Sc9HfZr2 (Immm)

Sc9HfZr2 was built from Sc3Zr (I4/mmm) by replacing 33.3% of the Zr by Hf in an ordered pattern.

r2SCAN: meta-GGA DFT, gave the structure
HSE06: hybrid DFT, relaxed for itself
PBEsol: plane-wave DFT, relaxed for itself
MACE-MPA-0: machine-learned potential, relaxed for itself

Computing times, on virtual CPUs of a shared AMD EPYC server
Method | k-points | One run
r2SCAN | 8×8×8 | 1.9 min on 2 CPUs
PBEsol | 8×8×8 | 2.5 min on 1 CPU
r2SCAN+SOC | 8×8×8 | 89 s on 8 CPUs
HSE06 | 8×8×8 | 65 s on 16 CPUs
MACE-MPA-0 | n/a | under 1 s on 1 CPU
One run is the wall time to compute the 12-atom cell from scratch, at fixed geometry with those k-points, plus any analysis of its bands, orbitals and charges, which differs between methods.

HSE06 tends to make a metal's bands too wide and its moments too large, so a GGA is often nearer to measurement. The density of states is a broadened average over interpolated bands, and can be 20% or more from the value at the Fermi level itself.

The crystal is orthorhombic (Immm). Its primitive cell in POSCAR format:
Sc9HfZr2
1.0
0 -4.611 0
6.9212 2.3055 4.5156
-6.9212 2.3055 4.5156
Sc Hf Zr
9 1 2
Direct
0 0 0
0 0.3342 0.6658
0 0.6658 0.3342
0.7509 0.2509 0.2509
0.7495 0.5832 0.9159
0.7495 0.9159 0.5832
0.2505 0.4168 0.0841
0.2491 0.7491 0.7491
0.2505 0.0841 0.4168
0.5 0.5 0.5
0.5 0.8339 0.1661
0.5 0.1661 0.8339

Formation energy (eV/atom): r2SCAN gives 0.061, HSE06 gives 0.084, PBEsol gives 0.038, MACE-MPA-0 gives 0.053
Volume per atom (Å³): r2SCAN gives 24.02, HSE06 gives 24.39, PBEsol gives 22.75, MACE-MPA-0 gives 23.65
Bulk modulus (GPa): PBEsol gives 66, MACE-MPA-0 gives 55
Density of states within 0.4 eV of E_F (states/eV per atom): r2SCAN gives 1.49, HSE06 gives 1.24, PBEsol gives 1.47
Shear modulus (GPa): PBEsol gives 32, MACE-MPA-0 gives 36
Debye temperature from elasticity (K): PBEsol gives 309, MACE-MPA-0 gives 327

It has no band gap in r2SCAN, and the states at the Fermi level are mainly Sc d and Zr d. It has none in HSE06 either.

At 0 K, r2SCAN finds no imaginary vibration at the zone centre. In r2SCAN it is unstable against its elements.